Relaxed structures: Ga5AlSb6

Shear strain was applied to Ga5AlSb6 between [010] and [100]. The strain is the decrease of the right angle between them, in hundredths of a radian. Indices refer to the conventional cell of the ordered crystal (Cm). On the cubic axes of the simpler crystal in which Al and Ga aren't told apart, [010] is of the type <110> and [100] is of the type <332>. Only the atoms relaxed in the strained cells.

Ga5AlSb6 (Cm), relaxed in PBEsol (VASP):
{"group": "Cm", "cell": {"a": 14.358, "b": 4.333, "c": 12.233, "beta": 115.22}, "sites": [["Al", "2a", 0.3334, 0, 0.1669], ["Ga", "2a", 0.0002, 0, 0.9993], ["Ga", "2a", 0.0003, 0, 0.5009], ["Ga", "2a", 0.1663, 0.5, 0.8325], ["Ga", "2a", 0.1666, 0.5, 0.334], ["Ga", "2a", 0.3333, 0, 0.6667], ["Sb", "2a", 0.001, 0.5, 0.1246], ["Sb", "2a", 0.1661, 0, 0.9568], ["Sb", "2a", 0.1664, 0, 0.4586], ["Sb", "2a", 0.3331, 0.5, 0.7915], ["Sb", "2a", 0.3335, 0.5, 0.2932], ["Sb", "2a", 0.4998, 0, 0.625]]}

Ga5AlSb6 (Cm), +1.8% shear strain between [010] and [100], relaxed in PBEsol (VASP):
12
Lattice="-4.3326 -0.039 0 2.2309 7.1984 0 2.184 1.9856 -11.0668" pbc="T T T"
Sb 0.018 2.601 -9.688
Al 0.052 5.227 -9.22
Sb 2.217 5.905 -7.822
Ga 0.015 1.315 -7.371
Sb -2.152 1.948 -5.992
Ga -2.122 4.554 -5.523
Sb 0.043 5.226 -4.15
Ga -2.158 0.637 -3.688
Sb 0.008 1.309 -2.308
Ga 0.039 3.918 -1.854
Sb -2.128 4.55 -0.477
Ga -2.1 7.153 -0.007

Ga5AlSb6 (Cm), +3.6% shear strain between [010] and [100], relaxed in PBEsol (VASP):
12
Lattice="-4.3326 -0.078 0 2.2955 7.2179 0 2.2017 2.0051 -11.0668" pbc="T T T"
Sb 0.035 2.601 -9.688
Al 0.104 5.227 -9.22
Sb 2.267 5.924 -7.822
Ga 0.031 1.315 -7.371
Sb -2.137 1.928 -5.992
Ga -2.077 4.534 -5.523
Sb 0.087 5.227 -4.15
Ga -2.148 0.618 -3.688
Sb 0.017 1.309 -2.308
Ga 0.079 3.918 -1.854
Sb -2.089 4.531 -0.477
Ga -2.035 7.134 -0.008

Ga5AlSb6 (Cm), +5.4% shear strain between [010] and [100], relaxed in PBEsol (VASP):
12
Lattice="-4.3326 -0.117 0 2.3601 7.2374 0 2.2194 2.0246 -11.0668" pbc="T T T"
Sb 0.053 2.601 -9.688
Al 0.157 5.227 -9.22
Sb 2.319 5.943 -7.822
Ga 0.046 1.315 -7.371
Sb -2.122 1.909 -5.992
Ga -2.033 4.515 -5.523
Sb 0.131 5.227 -4.15
Ga -2.139 0.599 -3.688
Sb 0.025 1.309 -2.308
Ga 0.117 3.918 -1.854
Sb -2.051 4.511 -0.477
Ga -1.968 7.114 -0.008
